Relaxed structures: RuNiGe4

One point defect at a time was put into RuNiGe4: Ge vacancy; Ru vacancy. The perfect cell has 24 atoms. Its lattice was held, and the atoms relaxed.

RuNiGe4 (Fmmm), relaxed in r2SCAN:
{"group": "Fmmm", "cell": {"a": 8.289, "b": 8.289, "c": 10.49}, "sites": [["Ge", "16m", 0, 0.1528, 0.1268], ["Ge", "16n", 0.153, 0, 0.3737], ["Ni", "8e", 0.25, 0.25, 0], ["Ru", "8f", 0.25, 0.25, 0.25]]}

RuNiGe4 (Fmmm), relaxed in PBEsol:
{"group": "Fmmm", "cell": {"a": 8.256, "b": 8.256, "c": 10.446}, "sites": [["Ge", "16m", 0, 0.1539, 0.127], ["Ge", "16n", 0.1537, 0, 0.3725], ["Ni", "8e", 0.25, 0.25, 0], ["Ru", "8f", 0.25, 0.25, 0.25]]}

RuNiGe4 (Fmmm), relaxed in r2SCAN+rVV10:
{"group": "Fmmm", "cell": {"a": 8.259, "b": 8.259, "c": 10.467}, "sites": [["Ge", "16m", 0, 0.1528, 0.1266], ["Ge", "16n", 0.153, 0, 0.3739], ["Ni", "8e", 0.25, 0.25, 0], ["Ru", "8f", 0.25, 0.25, 0.25]]}

A neutral Ge vacancy in RuNiGe4 (Fmmm), 24-atom cell, relaxed in r2SCAN:
23
Lattice="2.9306 2.9306 -5.2452 2.9306 2.9306 5.2452 5.8611 -5.8611 0" pbc="T T T"
Ge 7.595 -1.197 -3.989
Ge 3.855 0.925 -3.895
Ru 8.821 -2.882 -2.64
Ru 5.91 0.03 -2.64
Ge 9.714 -0.842 -1.461
Ge 7.949 0.922 -1.461
Ge 3.868 -0.848 -1.318
Ge 2.082 0.938 -1.318
Ge 4.998 2.068 -1.34
Ge 6.78 -2.012 -0.919
Ni 5.807 0.006 -0.008
Ni 8.632 2.835 0.006
Ni 2.936 2.877 -0.008
Ni 5.765 5.701 0.006
Ge 9.615 -0.95 1.246
Ge 7.842 0.824 1.246
Ge 5.002 2.071 1.316
Ge 3.922 -0.864 1.357
Ge 2.066 0.992 1.357
Ru 5.912 0.112 2.668
Ru 3.043 2.981 2.668
Ge 7.934 -0.858 3.908
Ge 3.856 0.926 3.882

A neutral Ge vacancy in RuNiGe4 (Fmmm), 24-atom cell, relaxed in PBEsol:
23
Lattice="2.919 2.919 -5.2232 2.919 2.919 5.2232 5.8381 -5.8381 0" pbc="T T T"
Ge 7.641 -1.116 -3.99
Ge 3.84 0.921 -3.862
Ru 8.77 -2.864 -2.628
Ru 5.894 0.013 -2.628
Ge 9.67 -0.852 -1.414
Ge 7.906 0.912 -1.414
Ge 3.849 -0.863 -1.335
Ge 2.056 0.93 -1.335
Ge 4.97 2.051 -1.349
Ge 6.767 -1.99 -0.95
Ni 5.784 0.033 -0.012
Ni 8.599 2.842 0.008
Ni 2.952 2.865 -0.012
Ni 5.761 5.68 0.008
Ge 3.897 -0.879 1.336
Ge 9.593 -0.937 1.283
Ge 7.82 0.836 1.283
Ge 2.04 0.978 1.336
Ge 4.97 2.051 1.327
Ru 5.87 0.081 2.648
Ru 3 2.951 2.648
Ge 7.891 -0.866 3.861
Ge 3.839 0.92 3.859

A neutral Ge vacancy in RuNiGe4 (Fmmm), 24-atom cell, relaxed in r2SCAN+rVV10:
23
Lattice="2.9199 2.9199 -5.2335 2.9199 2.9199 5.2335 5.8397 -5.8397 0" pbc="T T T"
Ge 7.587 -1.173 -3.983
Ge 3.839 0.919 -3.887
Ru 8.78 -2.876 -2.633
Ru 5.884 0.021 -2.633
Ge 9.675 -0.843 -1.446
Ge 7.917 0.916 -1.446
Ge 3.848 -0.853 -1.314
Ge 2.067 0.928 -1.314
Ge 4.977 2.057 -1.338
Ge 6.755 -2.005 -0.909
Ni 5.792 0.015 -0.01
Ni 8.612 2.842 0.004
Ni 2.935 2.872 -0.01
Ni 5.762 5.692 0.004
Ge 9.586 -0.94 1.248
Ge 7.819 0.827 1.248
Ge 3.902 -0.87 1.345
Ge 2.05 0.983 1.345
Ge 4.98 2.06 1.311
Ru 5.886 0.099 2.656
Ru 3.019 2.967 2.656
Ge 7.905 -0.855 3.901
Ge 3.84 0.92 3.871

A neutral Ru vacancy in RuNiGe4 (Fmmm), 24-atom cell, relaxed in r2SCAN:
{"group": "C222", "cell": {"a": 8.289, "b": 10.49, "c": 8.289}, "sites": [["Ge", "8l", 0.0949, 0.13, 0.252], ["Ge", "8l", 0.0969, 0.3794, 0.2527], ["Ge", "8l", 0.2482, 0.3732, 0.9088], ["Ge", "8l", 0.2483, 0.3766, 0.5997], ["Ni", "4g", 0, 0.2243, 0], ["Ni", "4h", 0, 0.2491, 0.5], ["Ru", "2b", 0, 0.5, 0], ["Ru", "2c", 0, 0.5, 0.5], ["Ru", "2d", 0, 0, 0.5]]}

A neutral Ru vacancy in RuNiGe4 (Fmmm), 24-atom cell, relaxed in PBEsol:
{"group": "C222", "cell": {"a": 8.256, "b": 10.446, "c": 8.256}, "sites": [["Ge", "8l", 0.0943, 0.1262, 0.2493], ["Ge", "8l", 0.0948, 0.3784, 0.2515], ["Ge", "8l", 0.2486, 0.377, 0.5976], ["Ge", "8l", 0.2494, 0.1247, 0.9092], ["Ni", "4g", 0, 0.2285, 0], ["Ni", "4h", 0, 0.2492, 0.5], ["Ru", "2b", 0, 0.5, 0], ["Ru", "2c", 0, 0.5, 0.5], ["Ru", "2d", 0, 0, 0.5]]}

A neutral Ru vacancy in RuNiGe4 (Fmmm), 24-atom cell, relaxed in r2SCAN+rVV10:
{"group": "C222", "cell": {"a": 8.259, "b": 10.467, "c": 8.259}, "sites": [["Ge", "8l", 0.0951, 0.1292, 0.2513], ["Ge", "8l", 0.0963, 0.3787, 0.2524], ["Ge", "8l", 0.2484, 0.3763, 0.5994], ["Ge", "8l", 0.2489, 0.3735, 0.9087], ["Ni", "4g", 0, 0.2254, 0], ["Ni", "4h", 0, 0.2491, 0.5], ["Ru", "2b", 0, 0.5, 0], ["Ru", "2c", 0, 0.5, 0.5], ["Ru", "2d", 0, 0, 0.5]]}
